Sc4O3S3 (P2/m)

Sc4O3S3 was built from Y4O3S3 (P2/m; itself made from La2O3 by substitution) by replacing Y by Sc.

How was it computed?
GPAW relaxed the cell in PBE, with GPAW's PBE PAW data sets, plane waves to 800 eV, Gaussian smearing of 0.1 eV. A copy was also relaxed with the machine-learned potential MACE-MPA-0.

Computing times, on virtual CPUs of a shared server
Method | k-points | One run
PBE (GPAW) | 5×9×4 | 5.5 min on 6 CPUs
MACE-MPA-0 | n/a | under 1 s on 1 CPU
One run is the wall time to compute the 10-atom cell from scratch, at fixed geometry with those k-points, plus any analysis of its bands, orbitals and charges, which differs between methods.

A machine-learned potential finds that this structure, once disturbed, distorts and gains at least 192 meV per atom. The formation energy's elemental references include the S8 molecule.

What does the calculation predict?
Method | Band gap (eV) | Formation energy (eV/atom) | Volume per atom (Å³)
PBE | 0.20 | −2.417 | 15.93
MACE-MPA-0 | n/a | −2.503 | 15.68

The PBE gap is so narrow that the bands may be crossed or inverted.

What is known of its stability?
At 0 K, MACE-MPA-0 finds it unstable against strain.

Where are the atoms?
The crystal is monoclinic (P2/m). Its primitive cell in POSCAR format:
Sc4O3S3
1.0
6.3189 0 0.7885
0 3.3516 0
0.8863 0 7.6347
O S Sc
3 3 4
Direct
0.3403 0 0.6685
0 0 0
0.6597 0 0.3315
0.6303 0.5 0.8358
0.3697 0.5 0.1642
0 0.5 0.5
0.2243 0.5 0.8521
0.6951 0 0.5962
0.3049 0 0.4038
0.7757 0.5 0.1479